Relaxed structures: Ni3Bi2Te2

The outermost plane of Bi on both faces of a (001) film of Ni3Bi2Te2 was replaced by P, As or Sb. The film has 14 atoms in its cell. They relaxed, at the in-plane lattice that an earlier step gave it.

A (001) film of Ni3Bi2Te2, about 12 Å thick (on the ordered crystal's own axes), relaxed in PBEsol:
14
Lattice="4.0313 0 0 -2.0157 6.1327 0 0 0 22.1984" pbc="T T F"
Bi 2.016 4.286 6.543
Te 0 1.386 6.84
Ni 0 5.979 7.18
Ni 0 3.608 8.251
Ni 0 1.207 9.405
Te 0 5.81 9.605
Bi 2.016 2.988 9.929
Bi 0 1.416 12.27
Te 0 4.727 12.593
Ni 2.016 3.197 12.794
Ni 2.016 0.796 13.947
Ni 0 4.558 15.019
Te 2.016 3.018 15.358
Bi 0 0.118 15.655

A (001) film of Ni3Bi2Te2, about 12 Å thick (on the ordered crystal's own axes), with P for the outermost Bi, relaxed in PBEsol:
14
Lattice="4.0313 0 0 -2.0157 6.1327 0 0 0 22.1117" pbc="T T F"
Te 0 1.065 6.532
P 2.016 4.29 7.022
Ni 0 5.691 7.12
Ni 0 3.369 7.545
Ni 0 1.374 9.044
Bi 2.016 3.131 9.621
Te 0 6.128 9.571
Bi 0 1.273 12.49
Te 0 4.408 12.541
Ni 2.016 3.03 13.068
Ni 2.016 1.035 14.567
Ni 0 4.846 14.992
P 0 0.114 15.089
Te 2.016 3.339 15.58

A (001) film of Ni3Bi2Te2, about 12 Å thick (on the ordered crystal's own axes), with As for the outermost Bi, relaxed in PBEsol:
14
Lattice="4.0313 0 0 -2.0157 6.1327 0 0 0 22.1117" pbc="T T F"
Te 0 1.143 6.777
As 2.016 4.259 6.861
Ni 0 5.701 7.118
Ni 0 3.453 8.035
Ni 0 1.186 9.343
Te 0 5.816 9.562
Bi 2.016 2.946 9.829
Bi 0 1.458 12.283
Te 0 4.721 12.55
Ni 2.016 3.218 12.768
Ni 2.016 0.951 14.077
Ni 0 4.836 14.994
As 0 0.145 15.251
Te 2.016 3.261 15.335

A (001) film of Ni3Bi2Te2, about 12 Å thick (on the ordered crystal's own axes), with Sb for the outermost Bi, relaxed in PBEsol:
14
Lattice="4.0313 0 0 -2.0157 6.1327 0 0 0 22.1117" pbc="T T F"
Sb 2.016 4.289 6.635
Te 0 1.315 6.767
Ni 0 5.887 7.113
Ni 0 3.571 8.151
Ni 0 1.209 9.334
Te 0 5.813 9.551
Bi 2.016 2.973 9.873
Bi 0 1.431 12.238
Te 0 4.724 12.561
Ni 2.016 3.195 12.777
Ni 2.016 0.833 13.961
Ni 0 4.65 14.999
Te 2.016 3.089 15.344
Sb 0 0.115 15.477
